Computed properties of Y2ScIn2 (Immm)

The starting structure is a calculated one from the Alexandria database (agm003404887).

How was it computed?
Structure relaxed by r2SCAN in our DFT code. Relaxed separately: PBEsol (our DFT code).

Computing times, on virtual CPUs of a shared AMD EPYC server
Method | k-points | One run
r2SCAN (our DFT code) | 9×9×9 | 61 s on 1 CPU
PBEsol (our DFT code) | 9×9×9 | 36 s on 1 CPU
LAK (VASP) | 9×9×9 | not given
TM (VASP) | 9×9×9 | not given
HSE06 (our DFT code) | 7×7×7 | 35 s on 6 CPUs
HSEsol (our DFT code) | 7×7×7 | 46 s on 6 CPUs
One run is the wall time to compute the 5-atom cell from scratch, at fixed geometry with those k-points, plus any analysis of its bands, orbitals and charges, which differs between methods.

The plasma energy is the unscreened one, from the bands' slopes on the Fermi surface, which was sampled on a fine grid of its own, and not on the k-mesh. It is not the plasmon's energy, which is shifted by transitions between bands. Among metals that have been measured, Drude fits to optical data mostly come within 10% of such values for simple and noble metals. They are up to about 40% lower for transition metals and their compounds, and lower still for strongly correlated ones. The mean over directions is a root mean square. The resistivity is only the part that phonons cause in a perfect, ordered crystal, by the Boltzmann equation with harmonic phonons and no thermal expansion. In tests, half of 74 compounds measured 1.1 to 2 times r2SCAN's value, or 1.2 to 2.1 times PBEsol's, in part from their defects. A quarter measured more, carbides often several times as much, and a few about a third less than was computed. The mean over directions is the inverse of the mean conductivity, and is near a polycrystal's value.

Where are the atoms?
The crystal is orthorhombic (Immm). Its primitive cell in POSCAR format:
Y2ScIn2
1.0
-2.303 3.2718 4.5806
2.303 -3.2718 4.5806
2.303 3.2718 -4.5806
Sc Y In
1 2 2
Direct
0 0.5 0.5
0.301 0.301 0
0.699 0.699 0
0.2794 0 0.2794
0.7206 0 0.7206

What is known of its stability?
At 0 K, r2SCAN finds no imaginary vibration in a supercell of 320 atoms, though the machine-learned potential SevenNet-l3i5 finds it unstable, with imaginary vibration in a supercell of 40 atoms (down to 28i cm⁻¹).

What does the calculation predict?
Property | Method and value
Formation energy (eV/atom) | r2SCAN gives −0.507, PBEsol gives −0.421
Volume per atom (Å³) | r2SCAN gives 27.61, PBEsol gives 26.56
Resistivity from phonons at 300 K (mean over directions), in μΩ cm | r2SCAN gives 84.7, PBEsol gives 69.5
Drude plasma energy (mean over directions), in eV | r2SCAN gives 2.35, PBEsol gives 2.74

It has no band gap in r2SCAN, and the states at the Fermi level are mainly Y d and Sc d. It has none in HSE06 or HSEsol either.